Relaxed structures: MgAg3

In MgAg3, one Mg atom in 8 was replaced by Al, Zn or In. All runs used one cell of 32 atoms, in which the atoms and the lattice relaxed.

MgAg3 (Cmmm), relaxed in PBE (VASP):
{"group": "Cmmm", "cell": {"a": 6.041, "b": 7.715, "c": 3.112}, "sites": [["Ag", "2b", 0, 0.5, 0], ["Ag", "4f", 0.25, 0.25, 0.5], ["Mg", "2a", 0, 0, 0]]}

Al substituting for Mg in MgAg3 (Cmmm), 1 in 8, relaxed in PBE (VASP):
{"group": "Fmmm", "cell": {"a": 11.76, "b": 12.142, "c": 16.142}, "sites": [["Ag", "8c", 0, 0.25, 0.25], ["Ag", "8e", 0.25, 0.25, 0], ["Ag", "8g", 0.2486, 0, 0], ["Ag", "8i", 0, 0, 0.2519], ["Ag", "32p", 0.1237, 0.1233, 0.1241], ["Ag", "32p", 0.1252, 0.1258, 0.3756], ["Al", "4a", 0, 0, 0], ["Mg", "4b", 0, 0, 0.5], ["Mg", "8d", 0.25, 0, 0.25], ["Mg", "8f", 0.25, 0.25, 0.25], ["Mg", "8h", 0, 0.2471, 0]]}

Zn substituting for Mg in MgAg3 (Cmmm), 1 in 8, relaxed in PBE (VASP):
{"group": "Fmmm", "cell": {"a": 11.681, "b": 12.082, "c": 16.317}, "sites": [["Ag", "8c", 0, 0.25, 0.25], ["Ag", "8e", 0.25, 0.25, 0], ["Ag", "8g", 0.2479, 0, 0], ["Ag", "8i", 0, 0, 0.252], ["Ag", "32p", 0.1243, 0.1233, 0.125], ["Ag", "32p", 0.1251, 0.1259, 0.3759], ["Mg", "4b", 0, 0, 0.5], ["Mg", "8d", 0.25, 0, 0.25], ["Mg", "8f", 0.25, 0.25, 0.25], ["Mg", "8h", 0, 0.2438, 0], ["Zn", "4a", 0, 0, 0]]}

In substituting for Mg in MgAg3 (Cmmm), 1 in 8, relaxed in PBE (VASP):
{"group": "Fmmm", "cell": {"a": 11.817, "b": 12.17, "c": 16.228}, "sites": [["Ag", "8c", 0, 0.25, 0.25], ["Ag", "8e", 0.25, 0.25, 0], ["Ag", "8g", 0.247, 0, 0.5], ["Ag", "8i", 0, 0, 0.2508], ["Ag", "32p", 0.1244, 0.1255, 0.3752], ["Ag", "32p", 0.1268, 0.126, 0.1268], ["In", "4a", 0, 0, 0], ["Mg", "4b", 0, 0, 0.5], ["Mg", "8d", 0.25, 0, 0.25], ["Mg", "8f", 0.25, 0.25, 0.25], ["Mg", "8h", 0, 0.2493, 0]]}
